Relaxed structures: SrS

A uniaxial stress strained SrS along [111]. Positive strain is tensile. The atoms and the rest of the lattice relaxed, so that the only stress is the imposed one.

SrS (Fm-3m), relaxed in mBEEF (VASP):
{"group": "Fm-3m", "cell": {"a": 6.078}, "sites": [["S", "4b", 0, 0, 0.5], ["Sr", "4a", 0, 0, 0]]}

SrS (Fm-3m), relaxed in AM05 (SIESTA):
{"group": "Fm-3m", "cell": {"a": 6.016}, "sites": [["S", "4b", 0, 0, 0.5], ["Sr", "4a", 0, 0, 0]]}

SrS (Fm-3m), -0.8% uniaxial strain along [111], relaxed in r2SCAN (VASP):
{"group": "R-3m", "cell": {"a": 4.285, "c": 10.389}, "sites": [["S", "3b", 0, 0, 0.5], ["Sr", "3a", 0, 0, 0]]}

SrS (Fm-3m), -0.8% uniaxial strain along [111], relaxed in PBEsol (Quantum ESPRESSO):
{"group": "R-3m", "cell": {"a": 4.23, "c": 10.254}, "sites": [["S", "3b", 0, 0, 0.5], ["Sr", "3a", 0, 0, 0]]}

SrS (Fm-3m), -0.8% uniaxial strain along [111], relaxed in mBEEF (VASP):
{"group": "R-3m", "cell": {"a": 4.307, "c": 10.443}, "sites": [["S", "3b", 0, 0, 0.5], ["Sr", "3a", 0, 0, 0]]}

SrS (Fm-3m), -0.8% uniaxial strain along [111], relaxed in AM05 (SIESTA):
{"group": "R-3m", "cell": {"a": 4.264, "c": 10.337}, "sites": [["S", "3b", 0, 0, 0.5], ["Sr", "3a", 0, 0, 0]]}

SrS (Fm-3m), +0.8% uniaxial strain along [111], relaxed in r2SCAN (VASP):
{"group": "R-3m", "cell": {"a": 4.266, "c": 10.557}, "sites": [["S", "3b", 0, 0, 0.5], ["Sr", "3a", 0, 0, 0]]}

SrS (Fm-3m), +0.8% uniaxial strain along [111], relaxed in PBEsol (Quantum ESPRESSO):
{"group": "R-3m", "cell": {"a": 4.211, "c": 10.42}, "sites": [["S", "3b", 0, 0, 0.5], ["Sr", "3a", 0, 0, 0]]}

SrS (Fm-3m), +0.8% uniaxial strain along [111], relaxed in mBEEF (VASP):
{"group": "R-3m", "cell": {"a": 4.289, "c": 10.611}, "sites": [["S", "3b", 0, 0, 0.5], ["Sr", "3a", 0, 0, 0]]}

SrS (Fm-3m), +0.8% uniaxial strain along [111], relaxed in AM05 (SIESTA):
{"group": "R-3m", "cell": {"a": 4.245, "c": 10.504}, "sites": [["S", "3b", 0, 0, 0.5], ["Sr", "3a", 0, 0, 0]]}

SrS (Fm-3m), +1.6% uniaxial strain along [111], relaxed in r2SCAN (VASP):
{"group": "R-3m", "cell": {"a": 4.257, "c": 10.641}, "sites": [["S", "3b", 0, 0, 0.5], ["Sr", "3a", 0, 0, 0]]}

SrS (Fm-3m), +1.6% uniaxial strain along [111], relaxed in PBEsol (Quantum ESPRESSO):
{"group": "R-3m", "cell": {"a": 4.201, "c": 10.503}, "sites": [["S", "3b", 0, 0, 0.5], ["Sr", "3a", 0, 0, 0]]}

SrS (Fm-3m), +1.6% uniaxial strain along [111], relaxed in mBEEF (VASP):
{"group": "R-3m", "cell": {"a": 4.28, "c": 10.695}, "sites": [["S", "3b", 0, 0, 0.5], ["Sr", "3a", 0, 0, 0]]}

SrS (Fm-3m), +1.6% uniaxial strain along [111], relaxed in AM05 (SIESTA):
{"group": "R-3m", "cell": {"a": 4.236, "c": 10.587}, "sites": [["S", "3b", 0, 0, 0.5], ["Sr", "3a", 0, 0, 0]]}

SrS (Fm-3m), +1.6% uniaxial strain along [111], other dimensions held, relaxed in r2SCAN (VASP):
{"group": "R-3m", "cell": {"a": 4.276, "c": 10.641}, "sites": [["S", "3b", 0, 0, 0.5], ["Sr", "3a", 0, 0, 0]]}

SrS (Fm-3m), +1.6% uniaxial strain along [111], other dimensions held, relaxed in PBEsol (Quantum ESPRESSO):
{"group": "R-3m", "cell": {"a": 4.22, "c": 10.503}, "sites": [["S", "3b", 0, 0, 0.5], ["Sr", "3a", 0, 0, 0]]}

SrS (Fm-3m), +1.6% uniaxial strain along [111], other dimensions held, relaxed in mBEEF (VASP):
{"group": "R-3m", "cell": {"a": 4.298, "c": 10.695}, "sites": [["S", "3b", 0, 0, 0.5], ["Sr", "3a", 0, 0, 0]]}

SrS (Fm-3m), +1.6% uniaxial strain along [111], other dimensions held, relaxed in AM05 (SIESTA):
{"group": "R-3m", "cell": {"a": 4.254, "c": 10.587}, "sites": [["S", "3b", 0, 0, 0.5], ["Sr", "3a", 0, 0, 0]]}
